BiNiPbO5 (C2/m)

The starting structure is that of PbBiVO5 (C2/m), with V replaced by Ni.

VASP relaxed the atoms and the lattice in PBE+U, with PBE PAW potentials (O, Ni_pv, Pb_d, Bi), a 520 eV cutoff, Gaussian smearing of 0.05 eV, U = 6.2 eV on Ni d and 5×5×3 k-points along the computed cell's own vectors. r2SCAN was run once at that geometry, with no U, from the same starting spins. The spins are collinear and spin–orbit coupling is left out, so no moment has an orbital part. An atom's moment is the part within a sphere round it, so the atoms' moments needn't add up to the cell's. In a test, such moments on V to Ni lay typically 0.2 to 0.4 μB from measured ordered moments. In a test, a search of spin orders like the one below ended with antiparallel spins for three in four known antiferromagnets, and with parallel ones for seven in eight ferromagnets.

Computing times, on virtual CPUs of a shared Intel Xeon server
Method | k-points | Work | Runs | Total CPU time
PBE+U (VASP) | 5×5×3 | 1 cell of 16 atoms, relaxed | 10 | 4.7 h
r2SCAN (VASP) | 5×5×3 | 1 cell of 16 atoms, fixed geometry | 1 | 47 min
A total includes any relaxation, mostly from another method's geometry, and further runs for band edges, spin states, other properties or references, whose cells and meshes can differ.

A machine-learned potential finds that the relaxed structure, once disturbed, distorts and gains about 67 meV per atom or more. The atoms moved far, or the cell changed much in shape, as it relaxed. So its bonds may not be those of the starting structure. In a metal, r2SCAN tends to overstate moments. The PBE+U formation energy is against the pure elements, each relaxed by the same method but with no U on Ni. It includes the fitted corrections of Wang et al. (2021) that the Materials Project uses: −0.687 eV for each O and −2.541 eV for each Ni. In a test on known compounds, such values lay typically 0.05 eV per atom from measured enthalpies, and over 0.18 in one case of ten. It doesn't show whether the crystal is stable against other compounds.

The crystal is monoclinic (C2/m). Its 16-atom cell in fractional coordinates:
a, b, c = 6.426, 6.426, 6.845 Å; α, β, γ = 95.84°, 95.84°, 53.49°
O 0.2625 0.7375 0
O 0.7375 0.2625 0
O 0.3818 0.3818 0.5474
O 0.6182 0.6182 0.4526
O 0.9636 0.4262 0.8095
O 0.5738 0.0364 0.1905
O 0.1092 0.1092 0.3524
O 0.8908 0.8908 0.6476
O 0.4262 0.9636 0.8095
O 0.0364 0.5738 0.1905
Ni 0.7889 0.7889 0.4087
Ni 0.2111 0.2111 0.5913
Pb 0.844 0.844 0.9316
Pb 0.156 0.156 0.0684
Bi 0.547 0.547 0.7463
Bi 0.453 0.453 0.2537

Spin moments in μB, in the same order of atoms:
PBE+U: −0.04 −0.04 −0.01 −0.01 0.00 0.00 0.05 0.05 0.00 0.00 1.78 1.78 0.00 0.00 −0.01 −0.01
r2SCAN: −0.03 −0.03 0.07 0.07 0.06 0.06 0.16 0.16 0.06 0.06 1.68 1.68 −0.01 −0.01 0.00 0.00

Net spin moment of the 16-atom cell: PBE+U gives 3.62 μB, r2SCAN gives 4.16 μB
Formation energy: PBE+U gives −1.164 eV/atom
Volume: PBE+U gives 14.11 Å³ per atom

In PBE+U the state given has parallel spins, and no gap or one of under 0.1 eV. Its spins started with sizes of 3 μB on Ni. The crystal was first relaxed from a start with parallel spins, and one other pattern of signs was then tried at that geometry. The first state is the one given. The other had antiparallel spins that cancel, and lay 5 meV per atom of Ni above it. So small a difference leaves the true order open. The relaxation kept the symmetry of the atoms and their starting spins. Any distortions of under 0.02 Å were then averaged out. r2SCAN reached another spin state than PBE+U did.